Relaxed structures: VS2

In a sheet of VS2, every V atom was replaced by Ti, Nb or Ta. Each began in the structure of VS2, and the atoms and the in-plane lattice relaxed within its symmetry.

A sheet of VS2, spin-polarized, relaxed in revPBE (VASP):
3
Lattice="-1.6121 2.7922 0 -1.6121 -2.7922 0 0 0 15.9345" pbc="T T F"
S -1.612 0.931 6.501
V 0 0 7.967
S -1.612 -0.931 9.433

A sheet of NbS2, relaxed in r2SCAN (VASP):
3
Lattice="-1.7026 2.9489 0 -1.7026 -2.9489 0 0 0 16.0763" pbc="T T F"
S -1.703 0.983 6.511
Nb 0 0 8.038
S -1.703 -0.983 9.565

A sheet of TaS2, relaxed in revPBE (VASP):
3
Lattice="-1.7 2.9445 0 -1.7 -2.9445 0 0 0 16.0763" pbc="T T F"
S -1.7 0.981 6.506
Ta 0 0 8.038
S -1.7 -0.981 9.571

A sheet of TiS2, held on the lattice of VS2, relaxed in PBEsol (GPAW):
3
Lattice="-1.5636 2.7083 0 -1.5636 -2.7083 0 0 0 15.9345" pbc="T T F"
S -1.564 0.903 6.439
Ti 0 0 7.967
S -1.564 -0.903 9.495

A sheet of TiS2, held on the lattice of VS2, relaxed in r2SCAN (VASP):
3
Lattice="-1.6314 2.8256 0 -1.6314 -2.8256 0 0 0 15.9345" pbc="T T F"
S -1.631 0.942 6.5
Ti 0 0 7.967
S -1.631 -0.942 9.434
